Relaxed structures: SnSiGe2

Hydrostatic pressure was applied to SnSiGe2. The atoms and the lattice relaxed at each pressure.

SnSiGe2 (P3m1), relaxed in PBEsol+SOC (VASP):
{"group": "P3m1", "cell": {"a": 4.112, "c": 6.83}, "sites": [["Ge", "1c", "2/3", "1/3", 0.5791], ["Ge", "1c", "2/3", "1/3", 0.9416], ["Si", "1a", 0, 0, 0.0486], ["Sn", "1a", 0, 0, 0.4307]]}

SnSiGe2 (P3m1), at 1.5 GPa, relaxed in PBEsol+SOC (VASP):
{"group": "P3m1", "cell": {"a": 4.08, "c": 6.784}, "sites": [["Ge", "1c", "2/3", "1/3", 0.5797], ["Ge", "1c", "2/3", "1/3", 0.9419], ["Si", "1a", 0, 0, 0.0483], ["Sn", "1a", 0, 0, 0.4301]]}

SnSiGe2 (P3m1), at 3 GPa, relaxed in PBEsol+SOC (VASP):
{"group": "P3m1", "cell": {"a": 4.05, "c": 6.744}, "sites": [["Ge", "1c", "2/3", "1/3", 0.5803], ["Ge", "1c", "2/3", "1/3", 0.9421], ["Si", "1a", 0, 0, 0.0481], ["Sn", "1a", 0, 0, 0.4295]]}

SnSiGe2 (P3m1), at 4.5 GPa, relaxed in PBEsol+SOC (VASP):
{"group": "P3m1", "cell": {"a": 4.023, "c": 6.708}, "sites": [["Ge", "1c", "2/3", "1/3", 0.5808], ["Ge", "1c", "2/3", "1/3", 0.9424], ["Si", "1a", 0, 0, 0.0479], ["Sn", "1a", 0, 0, 0.4289]]}
